Relaxed structures: NbN

In NbN, one Nb atom in 18 was replaced by Hf, Ta or Bi. All runs used one cell of 36 atoms, in which the atoms and the lattice relaxed.

Hf substituting for Nb in NbN (P-6m2), 1 in 18, relaxed in PBE (Quantum ESPRESSO):
{"group": "R3m", "cell": {"a": 8.904, "c": 17.303}, "sites": [["Hf", "3a", 0, 0, 0.1944], ["N", "9b", 0.1096, 0.5548, 0.9458], ["N", "9b", 0.1096, 0.5548, 0.7764], ["N", "9b", 0.1109, 0.2218, 0.6113], ["N", "9b", 0.111, 0.2219, 0.7777], ["N", "9b", 0.111, 0.5555, 0.611], ["N", "9b", 0.111, 0.5555, 0.1111], ["Nb", "3a", 0, 0, 0.0272], ["Nb", "3a", 0, 0, 0.3616], ["Nb", "3a", 0, 0, 0.5279], ["Nb", "3a", 0, 0, 0.6945], ["Nb", "3a", 0, 0, 0.861], ["Nb", "18c", 0.0002, 0.3338, 0.0278], ["Nb", "18c", 0.0014, 0.3335, 0.5278]]}

Ta substituting for Nb in NbN (P-6m2), 1 in 18, relaxed in PBE (Quantum ESPRESSO):
{"group": "R3m", "cell": {"a": 8.881, "c": 17.308}, "sites": [["N", "9b", 0.1103, 0.2206, 0.7781], ["N", "9b", 0.1103, 0.2206, 0.9442], ["N", "9b", 0.1111, 0.2221, 0.2779], ["N", "9b", 0.1111, 0.2222, 0.1111], ["N", "9b", 0.1111, 0.2222, 0.6111], ["N", "9b", 0.1111, 0.2222, 0.4444], ["Nb", "3a", 0, 0, 0.0281], ["Nb", "3a", 0, 0, 0.1945], ["Nb", "3a", 0, 0, 0.3611], ["Nb", "3a", 0, 0, 0.5277], ["Nb", "3a", 0, 0, 0.6942], ["Nb", "18c", 0, 0.333, 0.5278], ["Nb", "18c", 0, 0.3334, 0.3611], ["Ta", "3a", 0, 0, 0.8611]]}

Bi substituting for Nb in NbN (P-6m2), 1 in 18, relaxed in PBE (Quantum ESPRESSO):
{"group": "R3m", "cell": {"a": 8.939, "c": 17.487}, "sites": [["Bi", "3a", 0, 0, 0.1943], ["N", "9b", 0.0942, 0.5471, 0.7696], ["N", "9b", 0.0945, 0.5472, 0.9525], ["N", "9b", 0.1095, 0.5548, 0.1126], ["N", "9b", 0.1106, 0.2213, 0.7786], ["N", "9b", 0.1107, 0.5554, 0.6098], ["N", "9b", 0.1111, 0.2222, 0.61], ["Nb", "3a", 0, 0, 0.0252], ["Nb", "3a", 0, 0, 0.3636], ["Nb", "3a", 0, 0, 0.528], ["Nb", "3a", 0, 0, 0.6945], ["Nb", "3a", 0, 0, 0.8608], ["Nb", "18c", 0.0003, 0.3354, 0.1945], ["Nb", "18c", 0.0018, 0.3343, 0.3612]]}
